Relaxed structures: MgTi3C

One point defect at a time was put into MgTi3C: C vacancy; Mg-on-Ti antisite. The perfect cell has 40 atoms. Its lattice was held, and the atoms relaxed.

MgTi3C (Pm-3m), relaxed in r2SCAN+D3(BJ)-ATM:
{"group": "Pm-3m", "cell": {"a": 4.231}, "sites": [["C", "1b", 0.5, 0.5, 0.5], ["Mg", "1a", 0, 0, 0], ["Ti", "3c", 0, 0.5, 0.5]]}

A neutral C vacancy in MgTi3C (Pm-3m), 40-atom cell, relaxed in r2SCAN:
{"group": "Pm-3m", "cell": {"a": 8.493}, "sites": [["C", "1b", 0.5, 0.5, 0.5], ["C", "3c", 0, 0.5, 0.5], ["C", "3d", 0, 0, 0.5], ["Mg", "8g", 0.2497, 0.2497, 0.2497], ["Ti", "6e", 0, 0, 0.2516], ["Ti", "6f", 0.2505, 0.5, 0.5], ["Ti", "12h", 0, 0.2497, 0.5]]}

A neutral C vacancy in MgTi3C (Pm-3m), 40-atom cell, relaxed in PBEsol:
{"group": "Pm-3m", "cell": {"a": 8.434}, "sites": [["C", "1b", 0.5, 0.5, 0.5], ["C", "3c", 0, 0.5, 0.5], ["C", "3d", 0, 0, 0.5], ["Mg", "8g", 0.25, 0.25, 0.25], ["Ti", "6e", 0, 0, 0.2521], ["Ti", "6f", 0.2506, 0.5, 0.5], ["Ti", "12h", 0, 0.2499, 0.5]]}

A neutral C vacancy in MgTi3C (Pm-3m), 40-atom cell, relaxed in r2SCAN+D3(BJ)-ATM:
{"group": "Pm-3m", "cell": {"a": 8.463}, "sites": [["C", "1b", 0.5, 0.5, 0.5], ["C", "3c", 0, 0.5, 0.5], ["C", "3d", 0, 0, 0.5], ["Mg", "8g", 0.2497, 0.2497, 0.2497], ["Ti", "6e", 0, 0, 0.2509], ["Ti", "6f", 0.2505, 0.5, 0.5], ["Ti", "12h", 0, 0.2497, 0.5]]}

A neutral Mg-on-Ti antisite in MgTi3C (Pm-3m), 40-atom cell, relaxed in r2SCAN:
{"group": "P4/mmm", "cell": {"a": 8.493, "c": 8.493}, "sites": [["C", "2g", 0, 0, 0.2542], ["C", "2h", 0.5, 0.5, 0.2494], ["C", "4i", 0, 0.5, 0.2494], ["Mg", "1a", 0, 0, 0], ["Mg", "4j", 0.2517, 0.2517, 0], ["Mg", "4k", 0.2508, 0.2508, 0.5], ["Ti", "1b", 0, 0, 0.5], ["Ti", "1c", 0.5, 0.5, 0], ["Ti", "1d", 0.5, 0.5, 0.5], ["Ti", "2e", 0, 0.5, 0.5], ["Ti", "2f", 0, 0.5, 0], ["Ti", "8s", 0, 0.2508, 0.2516], ["Ti", "8t", 0.2498, 0.5, 0.25]]}

A neutral Mg-on-Ti antisite in MgTi3C (Pm-3m), 40-atom cell, relaxed in PBEsol:
{"group": "P4/mmm", "cell": {"a": 8.434, "c": 8.434}, "sites": [["C", "2g", 0, 0, 0.2544], ["C", "2h", 0.5, 0.5, 0.2494], ["C", "4i", 0, 0.5, 0.2493], ["Mg", "1a", 0, 0, 0], ["Mg", "4j", 0.2519, 0.2519, 0], ["Mg", "4k", 0.2509, 0.2509, 0.5], ["Ti", "1b", 0, 0, 0.5], ["Ti", "1c", 0.5, 0.5, 0], ["Ti", "1d", 0.5, 0.5, 0.5], ["Ti", "2e", 0, 0.5, 0.5], ["Ti", "2f", 0, 0.5, 0], ["Ti", "8s", 0, 0.251, 0.2521], ["Ti", "8t", 0.2498, 0.5, 0.2501]]}

A neutral Mg-on-Ti antisite in MgTi3C (Pm-3m), 40-atom cell, relaxed in r2SCAN+D3(BJ)-ATM:
{"group": "P4/mmm", "cell": {"a": 8.463, "c": 8.463}, "sites": [["C", "2g", 0, 0, 0.2539], ["C", "2h", 0.5, 0.5, 0.2494], ["C", "4i", 0, 0.5, 0.2494], ["Mg", "1a", 0, 0, 0], ["Mg", "4j", 0.2517, 0.2517, 0], ["Mg", "4k", 0.2508, 0.2508, 0.5], ["Ti", "1b", 0, 0, 0.5], ["Ti", "1c", 0.5, 0.5, 0], ["Ti", "1d", 0.5, 0.5, 0.5], ["Ti", "2e", 0, 0.5, 0.5], ["Ti", "2f", 0, 0.5, 0], ["Ti", "8s", 0, 0.2508, 0.2515], ["Ti", "8t", 0.2498, 0.5, 0.25]]}
